Crystal record: MoRu2Ag (P4/mmm)

This crystal was built from MoPt2Ag (P4/mmm) by replacing Pt by Ru.

Method
Structure relaxed by PBEsol in our DFT code.

Computing times, on virtual CPUs of a shared AMD EPYC server
Method | k-points | One run
PBEsol (our DFT code) | 14×14×5 | 20 s on 1 CPU
r2SCAN (our DFT code) | 14×14×5 | 40 s on 1 CPU
MS-B86bl (VASP) | 14×14×5 | not given
HSE06 (our DFT code) | 11×11×4 | 32 s on 4 CPUs
HISS+SOC (our DFT code) | 11×11×4 | 88 s on 12 CPUs
RPA@r2SCAN (VASP) | n/a | not given
One run is the wall time to compute the 4-atom cell from scratch, at fixed geometry with those k-points, plus any analysis of its bands, orbitals and charges, which differs between methods. The RPA's time for a cell covers about twenty starts of its program, on the primitive cell and several k-meshes, which count as one run.

A machine-learned potential finds that this structure, once disturbed, distorts and gains at least 11 meV per atom. The plasma energy is the unscreened one, from the bands' slopes on the Fermi surface, which was sampled on a fine grid of its own, and not on the k-mesh. It is not the plasmon's energy, which is shifted by transitions between bands. Among metals that have been measured, Drude fits to optical data mostly come within 10% of such values for simple and noble metals. They are up to about 40% lower for transition metals and their compounds, and lower still for strongly correlated ones. The mean over directions is a root mean square, and can be far from the value in any one direction: here the values in the basal plane and along c differ by a factor of up to 1.5. The product ρλ of resistivity and mean free path follows from the Fermi surface alone, which was sampled on a fine grid of its own, and not on the k-mesh. It assumes one mean free path λ for all electrons, and gives neither ρ nor λ by itself. The smaller it is, the less resistivity a thin film's or wire's surfaces add. As a guide to real films it is rough: among metals that have been measured, fits to resistivity against thickness match it for some, and are larger for most, at times tenfold. The mean over directions is a harmonic one, and can be far from the value in any one direction: here the values in the basal plane and along c differ by a factor of up to 2.2.

Properties
Formation energy (eV/atom): PBEsol gives 0.318
Volume per atom (Å³): PBEsol gives 14.75
Drude plasma energy (mean over directions), in eV: PBEsol gives 6.64
Resistivity times mean free path, ρλ (mean over directions), in 10⁻¹⁶ Ω m²: PBEsol gives 5.43

It has no band gap in PBEsol, and the states at the Fermi level are mainly Ru d. It has none in HSE06 or HISS+SOC either.

Stability
At 0 K, PBEsol finds no imaginary vibration at the zone centre, though the machine-learned potential MACE-MPA-0 finds it unstable, with imaginary vibration in a supercell of 64 atoms (down to 47i cm⁻¹). In PBEsol it is unstable against its elements. The RPA's numerical error is about 5 meV per atom in a crystal with a clear gap and 15 in one without, or at times three times that, so it doesn't resolve smaller differences. In RPA@r2SCAN (VASP), at the PBEsol geometry and so with some strain energy, this crystal's formation energy from the elements is 0.358 eV/atom.

Structure
data_MoRu2Ag
_symmetry_space_group_name_H-M 'P4/mmm'
_symmetry_Int_Tables_number 123
_cell_length_a 2.733
_cell_length_b 2.733
_cell_length_c 7.896
_cell_angle_alpha 90
_cell_angle_beta 90
_cell_angle_gamma 90
loop_
_atom_site_label
_atom_site_fract_x
_atom_site_fract_y
_atom_site_fract_z
Mo1 0 0 0
Ag1 0 0 0.5
Ru1 0.5 0.5 0.2332